Relaxed structures: BN

In BN, one B atom in 24 was replaced by Fe or Co. All runs used one cell of 48 atoms, in which the atoms and the lattice relaxed.

Fe substituting for B in BN (P63/mmc), 1 in 24, spin-polarized, relaxed in r2SCAN+rVV10:
{"group": "R3", "cell": {"a": 8.715, "c": 19.893}, "sites": [["B", "3a", 0, 0, 0.4248], ["B", "3a", 0, 0, 0.7585], ["B", "9b", 0, 0.1697, 0.9162], ["B", "9b", 0.0001, 0.6663, 0.9158], ["B", "9b", 0.0001, 0.5022, 0.0897], ["B", "9b", 0.0005, 0.1664, 0.2489], ["B", "9b", 0.0051, 0.5005, 0.4186], ["B", "9b", 0.1666, 0.0006, 0.5832], ["B", "9b", 0.1672, 0.3385, 0.0851], ["Fe", "3a", 0, 0, 0.0317], ["N", "3a", 0, 0, 0.2492], ["N", "3a", 0, 0, 0.584], ["N", "3a", 0, 0, 0.9214], ["N", "9b", 0, 0.6676, 0.0863], ["N", "9b", 0, 0.5001, 0.9164], ["N", "9b", 0.0004, 0.5002, 0.2493], ["N", "9b", 0.0033, 0.1661, 0.4242], ["N", "9b", 0.1486, 0.4819, 0.7429], ["N", "9b", 0.166, 0.0033, 0.7581], ["N", "9b", 0.1669, 0.8331, 0.9153]]}

Fe substituting for B in BN (P63/mmc), 1 in 24, spin-polarized, relaxed in rVV10:
{"group": "R3", "cell": {"a": 8.77, "c": 20.27}, "sites": [["B", "3a", 0, 0, 0.0921], ["B", "3a", 0, 0, 0.4256], ["B", "9b", 0, 0.1695, 0.5834], ["B", "9b", 0.0001, 0.6663, 0.5829], ["B", "9b", 0.0001, 0.5021, 0.7569], ["B", "9b", 0.0005, 0.1664, 0.916], ["B", "9b", 0.0051, 0.5006, 0.0856], ["B", "9b", 0.1666, 0.0005, 0.2503], ["B", "9b", 0.1672, 0.3385, 0.7522], ["Fe", "3a", 0, 0, 0.6986], ["N", "3a", 0, 0, 0.251], ["N", "3a", 0, 0, 0.5881], ["N", "3a", 0, 0, 0.9163], ["N", "9b", 0, 0.6676, 0.7535], ["N", "9b", 0, 0.5001, 0.5834], ["N", "9b", 0.0004, 0.5002, 0.9163], ["N", "9b", 0.0032, 0.1661, 0.0914], ["N", "9b", 0.1486, 0.4819, 0.4098], ["N", "9b", 0.1661, 0.0031, 0.4251], ["N", "9b", 0.1669, 0.3338, 0.5824]]}

Co substituting for B in BN (P63/mmc), 1 in 24, spin-polarized, relaxed in r2SCAN+rVV10:
{"group": "R3", "cell": {"a": 8.709, "c": 19.794}, "sites": [["B", "3a", 0, 0, 0.4087], ["B", "3a", 0, 0, 0.7424], ["B", "9b", 0.0004, 0.667, 0.5838], ["B", "9b", 0.0005, 0.1666, 0.5832], ["B", "9b", 0.0046, 0.5004, 0.4158], ["B", "9b", 0.1637, 0.497, 0.9162], ["B", "9b", 0.1647, 0.8313, 0.4109], ["B", "9b", 0.1664, 0.0005, 0.9175], ["B", "9b", 0.1671, 0.3378, 0.0823], ["Co", "3a", 0, 0, 0.1364], ["N", "3a", 0, 0, 0.2446], ["N", "3a", 0, 0, 0.5825], ["N", "3a", 0, 0, 0.9173], ["N", "9b", 0, 0.1838, 0.0921], ["N", "9b", 0.0004, 0.5002, 0.5842], ["N", "9b", 0.0008, 0.6667, 0.7478], ["N", "9b", 0.0029, 0.1661, 0.4092], ["N", "9b", 0.1661, 0.0029, 0.743], ["N", "9b", 0.1666, 0.8333, 0.5834], ["N", "9b", 0.1668, 0.8331, 0.2503]]}

Co substituting for B in BN (P63/mmc), 1 in 24, spin-polarized, relaxed in rVV10 (doubtful):
{"group": "R3", "cell": {"a": 8.756, "c": 20.071}, "sites": [["B", "3a", 0, 0, 0.0754], ["B", "3a", 0, 0, 0.4089], ["B", "9b", 0.0004, 0.667, 0.2497], ["B", "9b", 0.0005, 0.1666, 0.2492], ["B", "9b", 0.0036, 0.5006, 0.0821], ["B", "9b", 0.1639, 0.4972, 0.5819], ["B", "9b", 0.1651, 0.8317, 0.0774], ["B", "9b", 0.1664, 0.0004, 0.5836], ["B", "9b", 0.1672, 0.3368, 0.7486], ["Co", "3a", 0, 0, 0.802], ["N", "3a", 0, 0, 0.2485], ["N", "3a", 0, 0, 0.5836], ["N", "3a", 0, 0, 0.9104], ["N", "9b", 0, 0.1822, 0.7578], ["N", "9b", 0.0004, 0.5002, 0.25], ["N", "9b", 0.0005, 0.6667, 0.4141], ["N", "9b", 0.0024, 0.1663, 0.0758], ["N", "9b", 0.1663, 0.0024, 0.4096], ["N", "9b", 0.1666, 0.8332, 0.2494], ["N", "9b", 0.1668, 0.8331, 0.9161]]}
